Crystal record: ZrTiBr3Cl3 (P31m)

The starting structure is that of ZrCl3 (P6_3/mcm), with half of the Zr replaced by Ti and half of the Cl replaced by Br in one ordered arrangement.

How was it computed?
Structure relaxed by PBE+D3(BJ) in the program VASP. Also run on that structure: r2SCAN+rVV10 (VASP).

Computing times, on virtual CPUs of a shared server
Method | k-points | One run
PBE+D3(BJ) (VASP) | 6×6×6 | 4.6 min on 2 CPUs
r2SCAN+rVV10 (VASP) | 6×6×6 | 6 min on 4 CPUs
One run is the wall time to compute the 8-atom cell from scratch, at fixed geometry with those k-points, plus any analysis of its bands, orbitals and charges, which differs between methods.

The density of states is a broadened average over interpolated bands, and can be 20% or more from the value at the Fermi level itself. PBE+D3(BJ) often misses the gap of magnetic compounds like this one. The formation energy's elemental references include the Br2 molecule. The spins were started parallel, and another order may lie lower. The k-mesh alone can make changes of about 3% in the density of states, so its trend here is hardly resolved.

Where are the atoms?
data_ZrTiBr3Cl3
_symmetry_space_group_name_H-M 'P31m'
_symmetry_Int_Tables_number 157
_cell_length_a 6.512
_cell_length_b 6.512
_cell_length_c 5.965
_cell_angle_alpha 90
_cell_angle_beta 90
_cell_angle_gamma 120
loop_
_atom_site_label
_atom_site_fract_x
_atom_site_fract_y
_atom_site_fract_z
Cl1 0 0.6931 0.7409
Ti1 0 0 0.5035
Br1 0 0.329 0.2593
Zr1 0 0 0.9961

What does the calculation predict?
Formation energy (eV/atom): PBE+D3(BJ) gives −1.666
Spin moment per atom (μB): PBE+D3(BJ) gives 0.04, r2SCAN+rVV10 gives 0.04
Volume per atom (Å³): PBE+D3(BJ) gives 27.38
Density of states at E_F (states/eV per atom): PBE+D3(BJ) gives 0.54, r2SCAN+rVV10 gives 0.38

It has no band gap in PBE+D3(BJ), and the states at the Fermi level are mainly Ti d. Local-orbital vdW-DF-C09 in the program SIESTA disagrees on the volume per atom, giving 25.29 Å³.